HfTi2VO8 (Cmmm)

The starting structure is that of TiO2 (P4_2/mnm), with 1/4 of the Ti replaced by V and 1/4 of the Ti replaced by Hf in one ordered arrangement.

The geometry is from LDA (VASP, 520 eV cutoff) under symmetry constraints. Single-point runs followed with SCAN (VASP). Values from the machine-learned potential PET-OMat-S follow a separate relaxation.

Computing times, on virtual CPUs of a shared server
Method | k-points | One run
LDA (VASP) | 7×7×5 | 3.3 min on 4 CPUs
SCAN (VASP) | 7×7×5 | 6.4 min on 8 CPUs
PET-OMat-S | n/a | under 1 s on 1 CPU
One run is the wall time to compute the 12-atom cell from scratch, at fixed geometry with those k-points, plus any analysis of its bands, orbitals and charges, which differs between methods.

The density of states is a broadened average over interpolated bands, and can be 20% or more from the value at the Fermi level itself. The orbitals' densities at the program's own Fermi level add up to more than the LDA density of states. Two such values in three are over 10% too low, and some by half. LDA often misses the gap of magnetic compounds like this one. The spins were started parallel, and another order may lie lower. The k-mesh alone can make changes of about 3% in the density of states, so its trend here is hardly resolved. A review of the runs doubts the density of states, as the average over energy may be far from the value at the Fermi level itself, and can even change the other way.

Method | Formation energy (eV/atom) | Spin moment per atom (μB) | Volume per atom (Å³) | Density of states within 0.4 eV of E_F (states/eV per atom)
LDA | −3.357 | 0.08 | 10.42 | 0.29
PET-OMat-S | n/a | n/a | 11.10 | n/a
SCAN | n/a | 0.08 | n/a | 0.23

It has no band gap in LDA, and the states at the Fermi level are mainly V d. Local-orbital PBE in the program CP2K has no result, as it didn't converge within the allowed steps.

At 0 K, PET-OMat-S finds it unstable, with imaginary vibration at the zone centre (down to 116i cm⁻¹).

{"space_group": "Cmmm (No. 65)", "abc_angstrom": [6.483, 6.504, 5.932], "angles": [90, 90, 90], "sites": [["O", "8o", 0.3009, 0, 0.2687], ["O", "4i", 0, 0.1879, 0], ["O", "4j", 0, 0.1998, 0.5], ["Ti", "4k", 0, 0, 0.2559], ["V", "2c", 0, 0.5, 0.5], ["Hf", "2b", 0, 0.5, 0]]}